Relaxed structures: Fe3Pt

In Fe3Pt, one Pt atom in 8 was replaced by Mg or Ti. All runs used one cell of 32 atoms, in which the atoms and the lattice relaxed.

Mg substituting for Pt in Fe3Pt (Pm-3m), 1 in 8, spin-polarized, relaxed in r2SCAN:
{"group": "Pm-3m", "cell": {"a": 7.489}, "sites": [["Fe", "12i", 0, 0.2507, 0.2507], ["Fe", "12j", 0.2506, 0.2506, 0.5], ["Mg", "1a", 0, 0, 0], ["Pt", "1b", 0.5, 0.5, 0.5], ["Pt", "3c", 0, 0.5, 0.5], ["Pt", "3d", 0, 0, 0.5]]}

Mg substituting for Pt in Fe3Pt (Pm-3m), 1 in 8, spin-polarized, relaxed in PBEsol:
{"group": "Pm-3m", "cell": {"a": 7.346}, "sites": [["Fe", "12i", 0, 0.2512, 0.2512], ["Fe", "12j", 0.2509, 0.2509, 0.5], ["Mg", "1a", 0, 0, 0], ["Pt", "1b", 0.5, 0.5, 0.5], ["Pt", "3c", 0, 0.5, 0.5], ["Pt", "3d", 0, 0, 0.5]]}

Ti substituting for Pt in Fe3Pt (Pm-3m), 1 in 8, spin-polarized, relaxed in r2SCAN (doubtful):
{"group": "Pm-3m", "cell": {"a": 7.486}, "sites": [["Fe", "12i", 0, 0.251, 0.251], ["Fe", "12j", 0.25, 0.25, 0.5], ["Pt", "1b", 0.5, 0.5, 0.5], ["Pt", "3c", 0, 0.5, 0.5], ["Pt", "3d", 0, 0, 0.5], ["Ti", "1a", 0, 0, 0]]}

Ti substituting for Pt in Fe3Pt (Pm-3m), 1 in 8, spin-polarized, relaxed in PBEsol (doubtful):
{"group": "Pm-3m", "cell": {"a": 7.329}, "sites": [["Fe", "12i", 0, 0.2493, 0.2493], ["Fe", "12j", 0.2502, 0.2502, 0.5], ["Pt", "1b", 0.5, 0.5, 0.5], ["Pt", "3c", 0, 0.5, 0.5], ["Pt", "3d", 0, 0, 0.5], ["Ti", "1a", 0, 0, 0]]}
